Relaxed structures: TaVN2

In TaVN2 at 6 GPa, every V atom was replaced by Cr, Nb or Mo. Each began in the structure of TaVN2, and the atoms and the lattice relaxed at 6 GPa within its symmetry.

TaCrN2 (P-6m2), at 6 GPa, spin-polarized, relaxed in r2SCAN (VASP):
{"group": "P-6m2", "cell": {"a": 2.849, "c": 5.405}, "sites": [["Cr", "1a", 0, 0, 0], ["N", "2i", "2/3", "1/3", 0.2351], ["Ta", "1b", 0, 0, 0.5]]}

TaCrN2 (P-6m2), at 6 GPa, spin-polarized, relaxed in PBEsol (VASP):
{"group": "P-6m2", "cell": {"a": 2.819, "c": 5.385}, "sites": [["Cr", "1a", 0, 0, 0], ["N", "2i", "2/3", "1/3", 0.2341], ["Ta", "1b", 0, 0, 0.5]]}

TaNbN2 (P-6m2), at 6 GPa, relaxed in r2SCAN (VASP):
{"group": "P-6m2", "cell": {"a": 2.929, "c": 5.739}, "sites": [["N", "2i", "2/3", "1/3", 0.2514], ["Nb", "1a", 0, 0, 0], ["Ta", "1b", 0, 0, 0.5]]}

TaNbN2 (P-6m2), at 6 GPa, relaxed in PBEsol (VASP):
{"group": "P-6m2", "cell": {"a": 2.913, "c": 5.704}, "sites": [["N", "2i", "2/3", "1/3", 0.251], ["Nb", "1a", 0, 0, 0], ["Ta", "1b", 0, 0, 0.5]]}

TaMoN2 (P-6m2), at 6 GPa, relaxed in r2SCAN (VASP):
{"group": "P-6m2", "cell": {"a": 2.894, "c": 5.695}, "sites": [["Mo", "1a", 0, 0, 0], ["N", "2i", "2/3", "1/3", 0.2499], ["Ta", "1b", 0, 0, 0.5]]}

TaMoN2 (P-6m2), at 6 GPa, relaxed in PBEsol (VASP):
{"group": "P-6m2", "cell": {"a": 2.876, "c": 5.665}, "sites": [["Mo", "1a", 0, 0, 0], ["N", "2i", "2/3", "1/3", 0.2488], ["Ta", "1b", 0, 0, 0.5]]}
